Relaxed structures: Ge5Si

In Ge5Si, one Si atom in 6 was replaced by C, Al or P. All runs used one cell of 36 atoms, in which the atoms and the lattice relaxed.

Ge5Si (P31m), relaxed in r2SCAN (our DFT code):
{"group": "P31m", "cell": {"a": 6.869, "c": 6.543}, "sites": [["Ge", "2b", "1/3", "2/3", 0.3117], ["Ge", "2b", "1/3", "2/3", 0.6881], ["Ge", "3c", 0, 0.6735, 0.8115], ["Ge", "3c", 0, 0.6736, 0.1886], ["Si", "1a", 0, 0, 0.3187], ["Si", "1a", 0, 0, 0.6814]]}

Ge5Si (P31m), relaxed in PBEsol (our DFT code):
{"group": "P31m", "cell": {"a": 6.882, "c": 6.515}, "sites": [["Ge", "2b", "1/3", "2/3", 0.3111], ["Ge", "2b", "1/3", "2/3", 0.6886], ["Ge", "3c", 0, 0.6738, 0.8112], ["Ge", "3c", 0, 0.6738, 0.1889], ["Si", "1a", 0, 0, 0.3186], ["Si", "1a", 0, 0, 0.6815]]}

Ge5Si (P31m), relaxed in optPBE-vdW (VASP):
{"group": "P31m", "cell": {"a": 6.999, "c": 6.651}, "sites": [["Ge", "2b", "1/3", "2/3", 0.3117], ["Ge", "2b", "1/3", "2/3", 0.6885], ["Ge", "3c", 0, 0.3252, 0.8114], ["Ge", "3c", 0, 0.3252, 0.1885], ["Si", "1a", 0, 0, 0.3199], ["Si", "1a", 0, 0, 0.68]]}

Ge5Si (started in P31m), relaxed in HSEsol (our DFT code):
{"group": "P-62m", "cell": {"a": 6.824, "c": 6.505}, "sites": [["Ge", "4h", "1/3", "2/3", 0.1881], ["Ge", "6i", 0, 0.6732, 0.3117], ["Si", "2e", 0, 0, 0.1816]]}

Ge5Si (started in P31m), relaxed in HSE06 (our DFT code):
{"group": "P-62m", "cell": {"a": 6.881, "c": 6.557}, "sites": [["Ge", "4h", "1/3", "2/3", 0.3117], ["Ge", "6i", 0, 0.3262, 0.1885], ["Si", "2e", 0, 0, 0.3188]]}

C substituting for Si in Ge5Si (P31m), 1 in 6, relaxed in r2SCAN (our DFT code):
{"group": "R3m", "cell": {"a": 11.8, "c": 19.402}, "sites": [["C", "3a", 0, 0, 0.8928], ["Ge", "9b", 0.0964, 0.1927, 0.9307], ["Ge", "9b", 0.1061, 0.2123, 0.7344], ["Ge", "9b", 0.1066, 0.2132, 0.059], ["Ge", "9b", 0.1074, 0.2147, 0.6066], ["Ge", "9b", 0.1088, 0.2175, 0.3957], ["Ge", "9b", 0.1088, 0.2176, 0.2703], ["Ge", "18c", 0.0004, 0.3351, 0.7694], ["Ge", "18c", 0.0046, 0.3361, 0.5626], ["Si", "3a", 0, 0, 0.1074], ["Si", "3a", 0, 0, 0.2276], ["Si", "3a", 0, 0, 0.4393], ["Si", "3a", 0, 0, 0.5604], ["Si", "3a", 0, 0, 0.7908]]}

C substituting for Si in Ge5Si (P31m), 1 in 6, relaxed in PBEsol (our DFT code):
{"group": "R3m", "cell": {"a": 11.795, "c": 19.369}, "sites": [["C", "3a", 0, 0, 0.8928], ["Ge", "9b", 0.0958, 0.1916, 0.9301], ["Ge", "9b", 0.1056, 0.2112, 0.7347], ["Ge", "9b", 0.1064, 0.2128, 0.0583], ["Ge", "9b", 0.1074, 0.2148, 0.6068], ["Ge", "9b", 0.1087, 0.2174, 0.3956], ["Ge", "9b", 0.1089, 0.2177, 0.2702], ["Ge", "18c", 0.0006, 0.3354, 0.7695], ["Ge", "18c", 0.0047, 0.3367, 0.5628], ["Si", "3a", 0, 0, 0.1076], ["Si", "3a", 0, 0, 0.2276], ["Si", "3a", 0, 0, 0.4394], ["Si", "3a", 0, 0, 0.5603], ["Si", "3a", 0, 0, 0.7915]]}

C substituting for Si in Ge5Si (P31m), 1 in 6, relaxed in optPBE-vdW (VASP):
{"group": "R3m", "cell": {"a": 11.983, "c": 19.73}, "sites": [["C", "3a", 0, 0, 0.892], ["Ge", "9b", 0.096, 0.192, 0.9304], ["Ge", "9b", 0.1058, 0.2116, 0.7346], ["Ge", "9b", 0.1061, 0.2121, 0.0588], ["Ge", "9b", 0.107, 0.2139, 0.6067], ["Ge", "9b", 0.1083, 0.2167, 0.3957], ["Ge", "9b", 0.1084, 0.2168, 0.2703], ["Ge", "18c", 0.0004, 0.3353, 0.7694], ["Ge", "18c", 0.0046, 0.3359, 0.5626], ["Si", "3a", 0, 0, 0.1079], ["Si", "3a", 0, 0, 0.2272], ["Si", "3a", 0, 0, 0.4399], ["Si", "3a", 0, 0, 0.5601], ["Si", "3a", 0, 0, 0.7913]]}

C substituting for Si in Ge5Si (P31m), 1 in 6, relaxed in HSEsol (our DFT code):
{"group": "R3m", "cell": {"a": 11.697, "c": 19.301}, "sites": [["C", "3a", 0, 0, 0.8933], ["Ge", "9b", 0.0961, 0.1923, 0.9308], ["Ge", "9b", 0.1062, 0.2123, 0.7346], ["Ge", "9b", 0.1066, 0.2132, 0.0587], ["Ge", "9b", 0.1073, 0.2146, 0.6068], ["Ge", "9b", 0.1089, 0.2179, 0.3957], ["Ge", "9b", 0.1089, 0.2179, 0.2704], ["Ge", "18c", 0.0005, 0.3352, 0.7693], ["Ge", "18c", 0.0049, 0.3361, 0.5624], ["Si", "3a", 0, 0, 0.1073], ["Si", "3a", 0, 0, 0.2277], ["Si", "3a", 0, 0, 0.439], ["Si", "3a", 0, 0, 0.5602], ["Si", "3a", 0, 0, 0.7913]]}

C substituting for Si in Ge5Si (P31m), 1 in 6, relaxed in HSE06 (our DFT code):
{"group": "R3m", "cell": {"a": 11.789, "c": 19.467}, "sites": [["C", "3a", 0, 0, 0.8931], ["Ge", "9b", 0.0961, 0.1923, 0.9309], ["Ge", "9b", 0.106, 0.2121, 0.7346], ["Ge", "9b", 0.1064, 0.2128, 0.0589], ["Ge", "9b", 0.1071, 0.2142, 0.6067], ["Ge", "9b", 0.1087, 0.2174, 0.2704], ["Ge", "9b", 0.1087, 0.2174, 0.3958], ["Ge", "18c", 0.0005, 0.3351, 0.7692], ["Ge", "18c", 0.0049, 0.3359, 0.5623], ["Si", "3a", 0, 0, 0.1074], ["Si", "3a", 0, 0, 0.2275], ["Si", "3a", 0, 0, 0.4393], ["Si", "3a", 0, 0, 0.5601], ["Si", "3a", 0, 0, 0.7913]]}

Al substituting for Si in Ge5Si (P31m), 1 in 6, relaxed in r2SCAN (our DFT code):
{"group": "R3m", "cell": {"a": 11.918, "c": 19.689}, "sites": [["Al", "3a", 0, 0, 0.8928], ["Ge", "9b", 0.1088, 0.2177, 0.7277], ["Ge", "9b", 0.1091, 0.2181, 0.3964], ["Ge", "9b", 0.1091, 0.2183, 0.2706], ["Ge", "9b", 0.1097, 0.2194, 0.6027], ["Ge", "9b", 0.1099, 0.2197, 0.0633], ["Ge", "9b", 0.1099, 0.2199, 0.9388], ["Ge", "18c", 0.0005, 0.3327, 0.7712], ["Ge", "18c", 0.0019, 0.3337, 0.8965], ["Si", "3a", 0, 0, 0.106], ["Si", "3a", 0, 0, 0.2271], ["Si", "3a", 0, 0, 0.4395], ["Si", "3a", 0, 0, 0.5605], ["Si", "3a", 0, 0, 0.7694]]}

Al substituting for Si in Ge5Si (P31m), 1 in 6, relaxed in PBEsol (our DFT code):
{"group": "R3m", "cell": {"a": 11.914, "c": 19.66}, "sites": [["Al", "3a", 0, 0, 0.8924], ["Ge", "9b", 0.1088, 0.2176, 0.7276], ["Ge", "9b", 0.109, 0.218, 0.3964], ["Ge", "9b", 0.1091, 0.2181, 0.2705], ["Ge", "9b", 0.1097, 0.2194, 0.6024], ["Ge", "9b", 0.1097, 0.2194, 0.939], ["Ge", "9b", 0.1098, 0.2196, 0.0636], ["Ge", "18c", 0.0005, 0.3326, 0.7712], ["Ge", "18c", 0.002, 0.3336, 0.8966], ["Si", "3a", 0, 0, 0.1061], ["Si", "3a", 0, 0, 0.2271], ["Si", "3a", 0, 0, 0.4396], ["Si", "3a", 0, 0, 0.5605], ["Si", "3a", 0, 0, 0.7691]]}

Al substituting for Si in Ge5Si (P31m), 1 in 6, relaxed in optPBE-vdW (VASP):
{"group": "R3m", "cell": {"a": 12.102, "c": 19.999}, "sites": [["Al", "3a", 0, 0, 0.8922], ["Ge", "9b", 0.1084, 0.2168, 0.7276], ["Ge", "9b", 0.1087, 0.2174, 0.3965], ["Ge", "9b", 0.1088, 0.2175, 0.2705], ["Ge", "9b", 0.1091, 0.2183, 0.9388], ["Ge", "9b", 0.1093, 0.2187, 0.6025], ["Ge", "9b", 0.1095, 0.219, 0.0634], ["Ge", "18c", 0.0006, 0.3327, 0.7712], ["Ge", "18c", 0.002, 0.3336, 0.8966], ["Si", "3a", 0, 0, 0.1064], ["Si", "3a", 0, 0, 0.2268], ["Si", "3a", 0, 0, 0.4399], ["Si", "3a", 0, 0, 0.56], ["Si", "3a", 0, 0, 0.7699]]}

P substituting for Si in Ge5Si (P31m), 1 in 6, relaxed in r2SCAN (our DFT code):
{"group": "R3m", "cell": {"a": 11.93, "c": 19.555}, "sites": [["Ge", "9b", 0.1079, 0.2158, 0.6051], ["Ge", "9b", 0.1082, 0.2165, 0.7315], ["Ge", "9b", 0.1085, 0.217, 0.3958], ["Ge", "9b", 0.1085, 0.217, 0.27], ["Ge", "9b", 0.1086, 0.2172, 0.0628], ["Ge", "9b", 0.1102, 0.2204, 0.9364], ["Ge", "18c", 0.0004, 0.3329, 0.4366], ["Ge", "18c", 0.0004, 0.3314, 0.5624], ["P", "3a", 0, 0, 0.8939], ["Si", "3a", 0, 0, 0.1055], ["Si", "3a", 0, 0, 0.2265], ["Si", "3a", 0, 0, 0.4394], ["Si", "3a", 0, 0, 0.5604], ["Si", "3a", 0, 0, 0.7749]]}

P substituting for Si in Ge5Si (P31m), 1 in 6, relaxed in PBEsol (our DFT code):
{"group": "R3m", "cell": {"a": 11.927, "c": 19.511}, "sites": [["Ge", "9b", 0.1077, 0.2154, 0.6053], ["Ge", "9b", 0.1081, 0.2162, 0.7319], ["Ge", "9b", 0.1083, 0.2167, 0.3958], ["Ge", "9b", 0.1084, 0.2167, 0.2698], ["Ge", "9b", 0.1086, 0.2171, 0.0627], ["Ge", "9b", 0.1101, 0.2203, 0.9361], ["Ge", "18c", 0.0003, 0.3311, 0.5625], ["Ge", "18c", 0.0003, 0.3327, 0.4364], ["P", "3a", 0, 0, 0.8944], ["Si", "3a", 0, 0, 0.1054], ["Si", "3a", 0, 0, 0.2263], ["Si", "3a", 0, 0, 0.4394], ["Si", "3a", 0, 0, 0.5604], ["Si", "3a", 0, 0, 0.7755]]}

P substituting for Si in Ge5Si (P31m), 1 in 6, relaxed in optPBE-vdW (VASP):
{"group": "R3m", "cell": {"a": 12.146, "c": 19.904}, "sites": [["Ge", "9b", 0.1075, 0.215, 0.605], ["Ge", "9b", 0.108, 0.2161, 0.2699], ["Ge", "9b", 0.1081, 0.2161, 0.3959], ["Ge", "9b", 0.1081, 0.2162, 0.063], ["Ge", "9b", 0.1082, 0.2163, 0.7317], ["Ge", "9b", 0.11, 0.22, 0.9364], ["Ge", "18c", 0.0002, 0.3311, 0.5625], ["Ge", "18c", 0.0002, 0.3327, 0.4365], ["P", "3a", 0, 0, 0.8938], ["Si", "3a", 0, 0, 0.106], ["Si", "3a", 0, 0, 0.2261], ["Si", "3a", 0, 0, 0.4398], ["Si", "3a", 0, 0, 0.5601], ["Si", "3a", 0, 0, 0.775]]}

P substituting for Si in Ge5Si (P31m), 1 in 6, relaxed in HSE06 (our DFT code):
{"group": "R3m", "cell": {"a": 11.932, "c": 19.624}, "sites": [["Ge", "9b", 0.1078, 0.2157, 0.605], ["Ge", "9b", 0.1082, 0.2163, 0.0627], ["Ge", "9b", 0.1083, 0.2167, 0.3959], ["Ge", "9b", 0.1084, 0.2168, 0.2703], ["Ge", "9b", 0.1087, 0.2175, 0.7314], ["Ge", "9b", 0.1095, 0.219, 0.9363], ["Ge", "18c", 0.0003, 0.3315, 0.5622], ["Ge", "18c", 0.0009, 0.3341, 0.1034], ["P", "3a", 0, 0, 0.8935], ["Si", "3a", 0, 0, 0.1063], ["Si", "3a", 0, 0, 0.2266], ["Si", "3a", 0, 0, 0.4398], ["Si", "3a", 0, 0, 0.5604], ["Si", "3a", 0, 0, 0.7749]]}
